Relaxed structures from a DFT study of interstitial Ag in HfO2 (Pca21)

They can include metastable forms and reference structures, such as a clean host or a free molecule. Learned potentials proposed many of the starting structures, and made any amorphous part.

A periodic cell (AgHf32O64, charge +3), relaxed in HSE06:
97
Lattice="10.4923 0 0 5.2462 -10.0601 0 5.2462 0 -10.1175" pbc="T T T"
Hf 10.553 -8.901 -10.077
Hf 16.283 -8.811 -10.096
Hf 13.316 -1.224 -10.103
Hf 7.984 -1.378 -10.04
Ag 13.65 -8.714 -9.853
O 14.798 -9.977 -8.983
O 11.901 -5.188 -8.856
O 17.154 -5.219 -8.858
O 14.521 -4.877 -8.85
O 9.286 -4.825 -8.854
O 19.838 -9.914 -8.801
O 6.74 -0.18 -8.781
O 12.073 -0.121 -8.836
O 13.718 -7.322 -8.409
O 6.001 -2.842 -8.364
O 11.163 -7.893 -8.273
O 16.505 -7.867 -8.284
O 8.589 -7.21 -8.345
O 11.228 -2.828 -8.346
O 8.599 -2.211 -8.291
O 13.853 -2.216 -8.31
Hf 10.292 -6.201 -7.574
Hf 15.598 -6.205 -7.59
Hf 7.695 -3.892 -7.566
Hf 12.931 -3.848 -7.555
Hf 5.076 -1.227 -7.553
Hf 18.263 -8.871 -7.501
Hf 10.353 -1.224 -7.53
Hf 12.748 -8.856 -7.281
O 14.264 -9.926 -6.366
O 9.044 -9.916 -6.253
O 6.44 -5.252 -6.336
O 11.699 -5.244 -6.323
O 9.067 -4.863 -6.313
O 14.333 -4.864 -6.343
O 11.673 -0.188 -6.326
O 6.359 -0.179 -6.237
O 14.917 -7.276 -5.904
O 9.726 -7.246 -5.804
O 7.124 -2.872 -5.799
O 12.363 -2.879 -5.791
O 4.498 -2.218 -5.788
O 9.762 -2.197 -5.777
O 7.117 -7.903 -5.732
O 12.299 -7.879 -5.614
Hf 15.853 -8.902 -5.095
Hf 5.393 -3.881 -5.07
Hf 8.024 -6.218 -5.037
Hf 13.28 -6.168 -5.041
Hf 10.628 -3.889 -5.041
Hf 8.008 -1.219 -5.032
Hf 13.256 -1.234 -5.039
Hf 10.543 -8.897 -4.938
O 14.494 -9.881 -3.814
O 11.862 -5.251 -3.8
O 6.619 -5.229 -3.806
O 9.243 -4.865 -3.79
O 14.489 -4.849 -3.816
O 6.618 -0.223 -3.778
O 11.837 -0.236 -3.824
O 9.212 -9.912 -3.716
O 5.912 -7.893 -3.292
O 8.581 -7.242 -3.259
O 13.83 -7.206 -3.281
O 5.941 -2.865 -3.272
O 11.184 -2.876 -3.254
O 8.569 -2.169 -3.251
O 11.164 -7.943 -3.152
O 3.323 -2.201 -3.248
Hf 7.595 -8.924 -2.666
Hf 12.974 -8.92 -2.589
Hf 12.923 -3.893 -2.566
Hf 7.685 -3.85 -2.575
Hf 5.06 -6.201 -2.543
Hf 10.329 -6.223 -2.515
Hf 5.082 -1.232 -2.513
Hf 10.314 -1.182 -2.516
O 6.483 -5.197 -1.289
O 11.733 -5.242 -1.271
O 3.867 -4.816 -1.285
O 9.118 -4.767 -1.293
O 6.469 -0.209 -1.262
O 8.884 -9.872 -1.246
O 14.297 -9.877 -1.248
O 1.141 -0.101 -1.25
O 12.568 -7.853 -0.775
O 7.135 -7.729 -0.784
O 12.389 -2.914 -0.766
O 4.601 -7.174 -0.726
O 9.863 -7.141 -0.659
O 7.163 -2.87 -0.743
O 4.512 -2.167 -0.726
O 9.82 -2.166 -0.708
Hf 13.337 -6.136 -0.002
Hf 8.031 -5.953 -0.046
Hf 10.673 -3.877 -0.01
Hf 5.42 -3.839 -0.01

A periodic cell (AgHf32O64, charge +2, net moment 1 μB), relaxed in HSE06:
97
Lattice="10.4923 0 0 5.2462 -10.0601 0 5.2462 0 -10.1175" pbc="T T T"
Hf 10.572 -8.889 -10.095
Hf 16.205 -8.87 -10.098
Hf 8.033 -1.346 -10.052
Hf 13.323 -1.218 -10.107
Ag 13.578 -8.683 -9.824
O 9.543 -0.001 -8.969
O 11.89 -5.195 -8.855
O 17.137 -5.231 -8.855
O 9.275 -4.84 -8.857
O 14.514 -4.844 -8.859
O 19.845 -9.907 -8.822
O 6.745 -0.189 -8.773
O 12.069 -0.134 -8.842
O 5.987 -2.852 -8.351
O 11.172 -7.887 -8.29
O 16.474 -7.888 -8.292
O 8.581 -7.209 -8.338
O 13.736 -7.214 -8.278
O 11.228 -2.842 -8.344
O 8.602 -2.24 -8.295
O 13.85 -2.2 -8.302
Hf 10.295 -6.199 -7.58
Hf 15.569 -6.214 -7.595
Hf 7.683 -3.898 -7.571
Hf 12.937 -3.85 -7.565
Hf 5.087 -1.211 -7.565
Hf 18.25 -8.872 -7.525
Hf 10.357 -1.234 -7.533
Hf 12.781 -8.833 -7.291
O 14.276 -9.915 -6.357
O 9.055 -9.908 -6.287
O 6.439 -5.249 -6.325
O 11.7 -5.24 -6.322
O 9.069 -4.859 -6.315
O 14.333 -4.849 -6.335
O 11.685 -0.194 -6.325
O 6.373 -0.168 -6.24
O 14.953 -7.252 -5.845
O 9.738 -7.235 -5.808
O 7.131 -2.867 -5.796
O 12.366 -2.876 -5.796
O 4.511 -2.207 -5.79
O 9.76 -2.194 -5.758
O 7.133 -7.906 -5.747
O 12.315 -7.872 -5.616
Hf 15.869 -8.901 -5.088
Hf 5.399 -3.874 -5.062
Hf 13.264 -1.224 -5.059
Hf 10.554 -8.889 -4.958
Hf 8.022 -6.217 -5.042
Hf 13.291 -6.164 -5.037
Hf 10.635 -3.887 -5.038
Hf 8.012 -1.21 -5.031
O 9.213 -9.908 -3.768
O 14.498 -9.878 -3.811
O 6.631 -5.231 -3.796
O 11.872 -5.245 -3.793
O 9.249 -4.863 -3.789
O 14.506 -4.856 -3.805
O 6.619 -0.212 -3.777
O 11.853 -0.236 -3.814
O 5.917 -7.901 -3.303
O 8.587 -7.245 -3.273
O 13.821 -7.204 -3.264
O 5.946 -2.861 -3.269
O 3.324 -2.207 -3.273
O 11.161 -7.94 -3.16
O 11.184 -2.877 -3.247
O 8.57 -2.162 -3.243
Hf 7.624 -8.925 -2.637
Hf 12.966 -8.914 -2.572
Hf 12.932 -3.885 -2.554
Hf 7.678 -3.841 -2.562
Hf 5.067 -6.219 -2.532
Hf 10.317 -6.226 -2.509
Hf 5.061 -1.204 -2.52
Hf 10.322 -1.177 -2.519
O 8.972 -9.924 -1.304
O 14.314 -9.872 -1.256
O 6.462 -5.177 -1.284
O 11.718 -5.241 -1.267
O 3.848 -4.835 -1.28
O 9.103 -4.785 -1.29
O 6.486 -0.232 -1.264
O 1.169 -0.113 -1.244
O 7.06 -7.682 -0.87
O 12.514 -7.875 -0.759
O 1.908 -2.905 -0.756
O 4.523 -2.202 -0.752
O 4.552 -7.187 -0.726
O 9.83 -7.16 -0.657
O 7.177 -2.877 -0.723
O 9.824 -2.165 -0.714
Hf 13.31 -6.161 -0.005
Hf 8.017 -5.982 -0.037
Hf 10.672 -3.87 -0.006
Hf 5.411 -3.849 -0.007

A periodic cell (AgHf32O64, charge +1), relaxed in HSE06:
97
Lattice="10.4923 0 0 5.2462 -10.0601 0 5.2462 0 -10.1175" pbc="T T T"
Hf 10.606 -8.892 -10.109
Hf 15.924 -3.862 -10.116
Hf 8.066 -1.272 -10.075
Ag 13.514 -8.566 -9.704
O 9.527 -0.069 -8.976
O 11.875 -5.209 -8.87
O 17.127 -5.238 -8.856
O 9.263 -4.852 -8.863
O 14.501 -4.845 -8.879
O 12.036 -0.164 -8.86
O 19.827 -9.895 -8.846
O 6.714 -0.216 -8.76
O 11.165 -7.891 -8.298
O 16.426 -7.917 -8.316
O 8.561 -7.203 -8.32
O 5.957 -2.878 -8.32
O 11.219 -2.87 -8.334
O 8.591 -2.254 -8.309
O 13.84 -2.194 -8.301
O 13.724 -7.125 -8.059
Hf 18.221 -8.884 -7.564
Hf 10.294 -6.194 -7.591
Hf 15.557 -6.229 -7.588
Hf 7.679 -3.896 -7.581
Hf 12.945 -3.869 -7.582
Hf 5.084 -1.199 -7.574
Hf 10.356 -1.246 -7.548
Hf 12.78 -8.831 -7.273
O 14.28 -9.909 -6.358
O 9.051 -9.899 -6.316
O 6.448 -5.247 -6.319
O 11.709 -5.243 -6.329
O 9.076 -4.854 -6.324
O 14.346 -4.821 -6.325
O 11.691 -0.206 -6.332
O 6.366 -0.165 -6.23
O 7.147 -7.908 -5.781
O 9.76 -7.219 -5.807
O 15.009 -7.216 -5.763
O 7.143 -2.867 -5.791
O 12.375 -2.879 -5.804
O 4.524 -2.191 -5.78
O 9.764 -2.195 -5.748
O 12.332 -7.883 -5.58
Hf 15.89 -8.905 -5.088
Hf 8.022 -6.216 -5.059
Hf 5.406 -3.874 -5.062
Hf 13.268 -1.216 -5.074
Hf 10.551 -8.879 -4.958
Hf 13.313 -6.163 -5.04
Hf 10.649 -3.888 -5.044
Hf 8.018 -1.208 -5.03
O 9.216 -9.913 -3.798
O 14.508 -9.88 -3.815
O 6.648 -5.24 -3.792
O 11.888 -5.243 -3.792
O 9.258 -4.86 -3.798
O 14.528 -4.866 -3.792
O 6.627 -0.204 -3.778
O 11.87 -0.231 -3.804
O 5.928 -7.915 -3.328
O 8.6 -7.249 -3.299
O 5.958 -2.861 -3.276
O 3.326 -2.21 -3.281
O 13.818 -7.2 -3.238
O 11.19 -2.88 -3.245
O 8.579 -2.154 -3.236
O 11.155 -7.944 -3.148
Hf 7.653 -8.912 -2.599
Hf 12.967 -8.91 -2.562
Hf 7.675 -3.831 -2.567
Hf 5.087 -6.251 -2.515
Hf 10.313 -6.222 -2.512
Hf 12.945 -3.881 -2.535
Hf 5.06 -1.187 -2.54
Hf 10.339 -1.176 -2.527
O 9.089 -9.901 -1.326
O 14.349 -9.867 -1.271
O 11.704 -5.239 -1.266
O 6.441 -5.144 -1.29
O 3.834 -4.857 -1.273
O 9.091 -4.789 -1.303
O 6.518 -0.258 -1.277
O 1.223 -0.144 -1.235
O 6.999 -7.65 -0.976
O 4.526 -2.212 -0.782
O 12.469 -7.905 -0.742
O 4.517 -7.203 -0.708
O 9.791 -7.16 -0.665
O 1.924 -2.894 -0.731
O 7.184 -2.882 -0.708
O 9.831 -2.162 -0.717
Hf 7.988 -5.985 -0.071
Hf 10.86 -8.935 -0.023
Hf 13.283 -6.19 -0.006
Hf 5.389 -3.845 -0.007
Hf 8.08 -1.21 -0.002

A periodic cell (AgHf32O64, net moment 1 μB), relaxed in HSE06:
97
Lattice="10.4923 0 0 5.2462 -10.0601 0 5.2462 0 -10.1175" pbc="T T T"
Hf 10.678 -8.873 -10.102
Hf 8.072 -1.204 -10.068
Ag 13.714 -8.316 -9.435
O 9.572 -0.1 -9.014
O 19.851 -9.881 -8.853
O 11.896 -5.227 -8.931
O 17.154 -5.22 -8.889
O 14.5 -4.946 -8.907
O 9.282 -4.824 -8.891
O 12.065 -0.142 -8.868
O 6.718 -0.198 -8.764
O 11.234 -2.866 -8.362
O 11.168 -7.878 -8.261
O 16.401 -7.904 -8.277
O 8.568 -7.176 -8.316
O 5.951 -2.881 -8.318
O 8.591 -2.22 -8.291
O 13.862 -2.206 -8.319
Hf 18.238 -8.87 -7.574
Hf 10.312 -6.159 -7.615
Hf 7.692 -3.88 -7.611
Hf 12.963 -3.896 -7.619
Hf 5.099 -1.185 -7.581
Hf 10.381 -1.234 -7.562
Hf 15.539 -6.227 -7.511
Hf 12.736 -8.777 -7.185
O 13.597 -6.907 -7.232
O 14.308 -9.852 -6.36
O 6.481 -5.227 -6.36
O 11.705 -5.193 -6.365
O 9.094 -4.834 -6.357
O 9.063 -9.878 -6.32
O 14.416 -4.685 -6.331
O 11.714 -0.193 -6.337
O 6.363 -0.167 -6.213
O 7.213 -7.918 -5.769
O 9.815 -7.188 -5.802
O 7.168 -2.851 -5.792
O 12.39 -2.852 -5.84
O 9.779 -2.165 -5.755
O 4.557 -2.135 -5.758
O 15.241 -7.075 -5.5
O 12.353 -7.976 -5.354
Hf 15.942 -8.894 -5.052
Hf 8.045 -6.196 -5.09
Hf 13.361 -6.197 -5.144
Hf 10.674 -3.865 -5.068
Hf 5.422 -3.849 -5.078
Hf 13.281 -1.208 -5.082
Hf 8.039 -1.178 -5.045
Hf 10.537 -8.871 -4.92
O 9.217 -9.914 -3.774
O 14.525 -9.865 -3.816
O 6.661 -5.224 -3.837
O 11.904 -5.245 -3.846
O 9.262 -4.833 -3.845
O 14.519 -4.839 -3.82
O 6.631 -0.224 -3.766
O 11.893 -0.219 -3.797
O 8.61 -7.222 -3.322
O 5.963 -2.852 -3.268
O 11.207 -2.872 -3.26
O 3.333 -2.199 -3.281
O 5.953 -7.944 -3.248
O 13.804 -7.174 -3.2
O 8.599 -2.13 -3.247
O 11.127 -7.983 -3.072
Hf 7.696 -8.89 -2.561
Hf 12.978 -8.9 -2.573
Hf 5.068 -6.243 -2.583
Hf 10.348 -6.199 -2.562
Hf 12.961 -3.885 -2.563
Hf 7.694 -3.808 -2.615
Hf 5.066 -1.183 -2.532
Hf 10.363 -1.162 -2.523
O 6.444 -5.139 -1.368
O 9.152 -4.733 -1.367
O 9.106 -9.853 -1.288
O 14.379 -9.853 -1.276
O 11.742 -5.234 -1.299
O 3.859 -4.846 -1.298
O 6.536 -0.263 -1.275
O 1.258 -0.154 -1.229
O 7.084 -7.708 -0.922
O 9.827 -7.133 -0.755
O 4.538 -2.198 -0.785
O 12.511 -7.913 -0.716
O 4.577 -7.177 -0.7
O 1.948 -2.883 -0.725
O 7.218 -2.89 -0.723
O 9.857 -2.15 -0.716
Hf 7.99 -5.945 -0.21
Hf 10.867 -8.922 -0.052
Hf 13.314 -6.182 -0.026
Hf 10.712 -3.87 -0.01
Hf 5.407 -3.835 -0.046
Hf 8.107 -1.198 -0.008

A periodic cell (AgHf32O64, charge -1), relaxed in HSE06:
97
Lattice="10.4923 0 0 5.2462 -10.0601 0 5.2462 0 -10.1175" pbc="T T T"
Hf 10.7 -8.875 -10.1
Hf 16.116 -8.887 -10.107
Hf 8.08 -1.208 -10.056
Ag 13.741 -8.311 -9.421
O 9.646 -0.203 -9.067
O 19.874 -9.886 -8.855
O 11.897 -5.238 -8.935
O 17.158 -5.212 -8.924
O 14.486 -4.935 -8.905
O 9.288 -4.819 -8.891
O 12.107 -0.127 -8.858
O 6.732 -0.192 -8.776
O 11.245 -2.871 -8.375
O 11.159 -7.883 -8.25
O 8.591 -7.164 -8.313
O 5.947 -2.878 -8.33
O 8.582 -2.237 -8.274
O 13.86 -2.208 -8.312
O 16.494 -7.899 -8.242
Hf 18.272 -8.859 -7.568
Hf 10.323 -6.143 -7.617
Hf 7.67 -3.906 -7.62
Hf 12.961 -3.912 -7.608
Hf 10.393 -1.252 -7.561
Hf 5.114 -1.185 -7.584
Hf 15.403 -6.31 -7.531
Hf 12.746 -8.706 -7.182
O 13.429 -6.762 -7.095
O 14.315 -9.851 -6.389
O 6.447 -5.261 -6.391
O 9.07 -4.841 -6.363
O 9.089 -9.881 -6.316
O 11.653 -5.133 -6.349
O 14.409 -4.669 -6.309
O 11.73 -0.201 -6.342
O 6.387 -0.157 -6.229
O 9.84 -7.185 -5.8
O 7.164 -2.859 -5.796
O 12.383 -2.832 -5.838
O 4.57 -2.134 -5.76
O 7.234 -7.944 -5.745
O 9.768 -2.157 -5.748
O 15.211 -7.123 -5.544
O 12.401 -8.018 -5.271
Hf 15.944 -8.916 -5.069
Hf 8.031 -6.2 -5.107
Hf 13.342 -6.186 -5.09
Hf 5.427 -3.866 -5.092
Hf 10.654 -3.841 -5.055
Hf 8.027 -1.164 -5.067
Hf 13.296 -1.206 -5.087
Hf 10.551 -8.876 -4.921
O 9.247 -4.825 -3.853
O 9.225 -9.91 -3.774
O 14.516 -9.865 -3.827
O 6.663 -5.23 -3.847
O 11.903 -5.224 -3.843
O 14.538 -4.852 -3.806
O 6.622 -0.244 -3.761
O 11.891 -0.229 -3.801
O 5.941 -7.949 -3.274
O 8.604 -7.219 -3.338
O 5.957 -2.857 -3.268
O 3.334 -2.2 -3.293
O 8.595 -2.129 -3.259
O 13.812 -7.167 -3.158
O 11.204 -2.868 -3.247
O 11.123 -7.98 -3.079
Hf 7.695 -8.889 -2.569
Hf 12.959 -8.898 -2.575
Hf 5.086 -6.258 -2.56
Hf 10.343 -6.193 -2.582
Hf 12.97 -3.877 -2.551
Hf 7.688 -3.805 -2.619
Hf 5.065 -1.18 -2.518
Hf 10.353 -1.157 -2.523
O 6.454 -5.136 -1.367
O 9.155 -4.723 -1.369
O 9.072 -9.867 -1.292
O 14.37 -9.85 -1.281
O 11.747 -5.227 -1.318
O 3.862 -4.852 -1.293
O 6.517 -0.241 -1.26
O 1.244 -0.155 -1.238
O 7.074 -7.707 -0.964
O 9.852 -7.117 -0.825
O 4.527 -2.229 -0.807
O 12.516 -7.905 -0.717
O 4.591 -7.176 -0.682
O 1.947 -2.881 -0.728
O 7.213 -2.874 -0.736
O 9.855 -2.146 -0.717
Hf 8.021 -5.98 -0.209
Hf 5.417 -3.844 -0.051
Hf 13.313 -6.18 -0.027
Hf 10.713 -3.878 -0.02
Hf 8.106 -1.194 -0.005

A periodic cell (AgHf32O64, charge -2, net moment 1 μB), relaxed in HSE06:
97
Lattice="10.4923 0 0 5.2462 -10.0601 0 5.2462 0 -10.1175" pbc="T T T"
Hf 18.492 -6.228 -10.095
Hf 10.627 -3.875 -10.112
O 19.815 -9.936 -8.977
O 11.836 -0.278 -9.047
O 14.524 -9.871 -8.905
O 11.899 -5.235 -8.923
O 17.135 -5.232 -8.87
O 14.53 -4.852 -8.873
O 6.666 -0.188 -8.89
O 9.26 -4.872 -8.846
O 16.471 -7.933 -8.44
O 13.813 -7.183 -8.372
O 5.941 -2.857 -8.405
O 11.158 -7.918 -8.319
O 8.536 -7.229 -8.316
O 11.171 -2.91 -8.286
O 8.579 -2.203 -8.349
O 13.827 -2.181 -8.349
Hf 18.191 -9.016 -7.906
Hf 12.964 -8.871 -7.637
Hf 10.267 -6.268 -7.58
Hf 15.588 -6.256 -7.623
Hf 7.679 -3.868 -7.596
Hf 12.941 -3.877 -7.641
Hf 5.126 -1.185 -7.623
Hf 10.321 -1.162 -7.584
O 11.939 -0.434 -6.573
O 9.16 -9.851 -6.443
O 14.292 -9.941 -6.409
O 11.704 -5.264 -6.381
O 6.428 -5.193 -6.366
O 14.339 -4.841 -6.358
O 6.47 -0.158 -6.39
O 9.064 -4.802 -6.31
O 14.872 -7.293 -6.012
O 7.075 -2.74 -5.96
O 12.372 -7.872 -5.82
O 12.454 -2.978 -5.754
O 4.538 -2.163 -5.802
O 9.803 -2.191 -5.791
O 9.758 -7.172 -5.73
Ag 7.573 -8.484 -5.413
Hf 8.034 -1.167 -5.16
Hf 10.673 -8.894 -5.135
Hf 13.281 -6.161 -5.145
Hf 10.666 -3.892 -5.095
Hf 13.263 -1.224 -5.143
Hf 5.419 -3.854 -5.023
Hf 7.968 -6.042 -4.87
Hf 15.664 -8.439 -4.558
O 5.956 -6.532 -4.141
O 7.092 -4.499 -4.04
O 9.24 -9.878 -3.873
O 11.767 -0.286 -3.868
O 6.599 -0.218 -3.889
O 14.395 -9.891 -3.823
O 11.958 -5.277 -3.813
O 9.446 -4.906 -3.776
O 14.492 -4.809 -3.771
O 13.937 -7.35 -3.449
O 11.188 -7.935 -3.273
O 11.175 -2.917 -3.256
O 3.261 -2.149 -3.265
O 8.585 -2.134 -3.333
O 5.87 -2.809 -3.158
O 8.49 -7.082 -3.01
Hf 12.896 -8.979 -2.589
Hf 12.936 -3.858 -2.565
Hf 5.018 -1.159 -2.586
Hf 10.341 -1.161 -2.618
Hf 7.652 -8.919 -2.549
O 5.666 -8.296 -2.475
Hf 10.357 -6.247 -2.52
Hf 5.015 -6.236 -2.413
Hf 7.813 -3.708 -2.423
O 6.474 -5.218 -1.372
O 6.471 -0.224 -1.377
O 9.091 -9.871 -1.313
O 14.329 -9.92 -1.322
O 11.723 -5.251 -1.285
O 3.805 -4.86 -1.255
O 9.121 -4.845 -1.263
O 1.276 -0.346 -1.278
O 12.438 -7.926 -0.796
O 9.733 -2.265 -0.846
O 9.849 -7.182 -0.687
O 1.93 -2.916 -0.722
O 4.533 -2.18 -0.734
O 7.268 -7.975 -0.591
O 4.513 -7.149 -0.565
O 7.126 -2.879 -0.643
Hf 5.473 -8.896 -0.146
Hf 10.632 -8.934 -0.093
Hf 8.081 -1.214 -0.06
Hf 8.062 -6.218 -0.04
Hf 10.675 -3.885 -0.037
Hf 2.8 -1.209 -0.015

A periodic cell (AgHf32O64, charge -3, net moment 2 μB), relaxed in HSE06:
97
Lattice="10.4923 0 0 5.2462 -10.0601 0 5.2462 0 -10.1175" pbc="T T T"
Hf 10.796 -8.862 -10.059
Hf 8.038 -1.113 -10.053
Ag 13.596 -8.34 -9.45
O 9.626 -0.176 -9.088
O 19.825 -9.861 -8.895
O 11.884 -5.226 -8.932
O 17.135 -5.225 -8.931
O 14.461 -4.915 -8.907
O 9.267 -4.803 -8.886
O 12.062 -0.132 -8.877
O 6.584 -0.348 -8.702
O 11.218 -2.874 -8.353
O 11.077 -7.854 -8.282
O 8.524 -7.128 -8.279
O 5.894 -2.941 -8.286
O 8.553 -2.223 -8.276
O 13.821 -2.205 -8.328
O 16.423 -7.931 -8.237
Hf 18.261 -8.872 -7.606
Hf 10.306 -6.135 -7.612
Hf 7.649 -3.901 -7.618
Hf 12.948 -3.912 -7.607
Hf 5.053 -1.204 -7.586
Hf 10.362 -1.231 -7.58
Hf 15.364 -6.321 -7.548
Hf 12.591 -8.761 -7.153
O 13.405 -6.848 -7.091
O 9.09 -9.9 -6.36
O 14.316 -9.881 -6.416
O 6.437 -5.286 -6.395
O 9.064 -4.832 -6.368
O 11.741 -0.229 -6.372
O 11.655 -5.147 -6.348
O 14.387 -4.712 -6.308
O 6.424 -0.333 -6.171
O 7.245 -7.97 -5.771
O 9.854 -7.143 -5.782
O 7.188 -2.93 -5.752
O 12.388 -2.849 -5.828
O 4.544 -2.189 -5.753
O 9.778 -2.174 -5.761
O 15.227 -7.133 -5.568
Hf 15.921 -8.946 -5.132
O 12.557 -8.127 -5.125
Hf 8.032 -6.215 -5.13
Hf 13.378 -6.236 -5.061
Hf 5.423 -3.907 -5.08
Hf 10.662 -3.849 -5.058
Hf 8.03 -1.179 -5.08
Hf 13.305 -1.209 -5.1
Hf 10.629 -8.867 -4.976
O 14.524 -9.886 -3.857
O 9.254 -4.823 -3.86
O 9.228 -9.917 -3.836
O 6.69 -5.256 -3.824
O 11.93 -5.233 -3.843
O 14.57 -4.881 -3.787
O 11.885 -0.25 -3.836
O 6.627 -0.264 -3.736
O 5.923 -7.991 -3.373
O 8.626 -7.231 -3.389
O 5.945 -2.855 -3.277
O 3.325 -2.198 -3.293
O 8.6 -2.138 -3.253
O 11.202 -2.881 -3.245
O 11.132 -7.953 -3.077
O 13.866 -7.153 -3.09
Hf 7.692 -8.88 -2.634
Hf 12.957 -8.886 -2.609
Hf 10.34 -6.181 -2.602
Hf 7.672 -3.791 -2.619
Hf 5.181 -6.343 -2.463
Hf 12.987 -3.881 -2.542
Hf 5.059 -1.155 -2.539
Hf 10.348 -1.152 -2.535
O 9.141 -4.703 -1.375
O 14.353 -9.862 -1.338
O 9.097 -9.807 -1.348
O 11.738 -5.215 -1.322
O 6.424 -5.038 -1.345
O 3.853 -4.841 -1.273
O 1.261 -0.151 -1.281
O 6.492 -0.207 -1.268
O 6.977 -7.501 -1.231
O 9.832 -7.086 -0.847
O 4.495 -2.189 -0.813
O 12.493 -7.896 -0.707
O 1.928 -2.855 -0.721
O 7.189 -2.818 -0.743
O 9.849 -2.13 -0.711
O 4.581 -7.171 -0.617
Hf 8.005 -5.968 -0.216
Hf 10.8 -8.846 -0.027
Hf 13.302 -6.178 -0.027
Hf 10.709 -3.857 -0.02
Hf 5.383 -3.793 -0.042
Hf 8.09 -1.137 -0.037

A periodic cell (AgHf32O64, charge -3), relaxed in HSE06:
97
Lattice="10.4923 0 0 5.2462 -10.0601 0 5.2462 0 -10.1175" pbc="T T T"
Hf 16.026 -8.814 -10.076
Hf 10.818 -8.877 -9.975
Hf 8.005 -1.097 -10.03
Ag 13.534 -8.368 -9.547
O 9.581 -0.151 -9.033
O 19.804 -9.89 -8.861
O 11.853 -5.271 -8.927
O 17.107 -5.247 -8.927
O 14.44 -4.891 -8.916
O 9.24 -4.81 -8.881
O 12.036 -0.154 -8.848
O 6.558 -0.444 -8.659
O 8.511 -7.136 -8.271
O 5.864 -2.97 -8.274
O 11.203 -2.9 -8.341
O 8.552 -2.239 -8.258
O 13.795 -2.217 -8.304
O 16.455 -7.943 -8.198
O 11 -7.97 -8.059
Hf 18.256 -8.889 -7.585
Hf 15.353 -6.332 -7.59
Hf 10.285 -6.149 -7.604
Hf 7.624 -3.907 -7.619
Hf 12.931 -3.936 -7.609
Hf 10.354 -1.257 -7.576
Hf 5.028 -1.226 -7.557
Hf 12.715 -8.776 -7.235
O 13.407 -6.831 -7.149
O 14.288 -9.882 -6.399
O 6.433 -5.281 -6.375
O 9.053 -4.835 -6.366
O 11.716 -0.242 -6.352
O 9.058 -9.905 -6.305
O 11.639 -5.16 -6.343
O 14.374 -4.715 -6.308
O 6.355 -0.178 -6.182
O 7.224 -7.973 -5.762
O 9.816 -7.161 -5.781
O 7.146 -2.884 -5.775
O 12.372 -2.858 -5.824
O 4.533 -2.187 -5.721
O 9.756 -2.163 -5.742
O 15.186 -7.162 -5.597
O 12.383 -8.026 -5.311
Hf 15.918 -8.945 -5.119
Hf 8.007 -6.217 -5.129
Hf 13.36 -6.226 -5.091
Hf 5.402 -3.92 -5.065
Hf 10.643 -3.847 -5.054
Hf 7.99 -1.175 -5.061
Hf 13.278 -1.229 -5.067
Hf 10.54 -8.854 -4.92
O 14.5 -9.883 -3.853
O 9.229 -4.826 -3.864
O 9.223 -9.935 -3.785
O 6.679 -5.26 -3.81
O 11.922 -5.225 -3.849
O 14.559 -4.895 -3.78
O 11.875 -0.251 -3.813
O 6.616 -0.24 -3.736
O 16.402 -7.991 -3.381
O 8.641 -7.276 -3.428
O 5.933 -2.847 -3.273
O 3.308 -2.208 -3.269
O 8.567 -2.135 -3.26
O 11.178 -2.882 -3.242
O 11.139 -7.957 -3.103
O 13.846 -7.196 -3.124
Hf 7.668 -8.879 -2.605
Hf 12.947 -8.905 -2.554
Hf 10.334 -6.176 -2.621
Hf 7.654 -3.796 -2.604
Hf 12.971 -3.891 -2.532
Hf 5.049 -1.162 -2.493
Hf 10.324 -1.152 -2.522
Hf 5.179 -6.364 -2.43
O 9.136 -4.699 -1.385
O 14.317 -9.889 -1.321
O 9.079 -9.799 -1.317
O 6.964 -7.445 -1.288
O 11.73 -5.223 -1.325
O 6.408 -5.027 -1.34
O 3.84 -4.863 -1.271
O 1.213 -0.156 -1.265
O 6.463 -0.206 -1.24
O 9.833 -7.08 -0.908
O 4.478 -2.193 -0.786
O 12.479 -7.895 -0.694
O 1.906 -2.859 -0.72
O 7.167 -2.822 -0.73
O 9.819 -2.142 -0.708
O 4.591 -7.183 -0.567
Hf 8.029 -5.971 -0.203
Hf 13.29 -6.183 -0.012
Hf 10.699 -3.854 -0.025
Hf 5.361 -3.81 -0.036
Hf 8.067 -1.147 -0.014
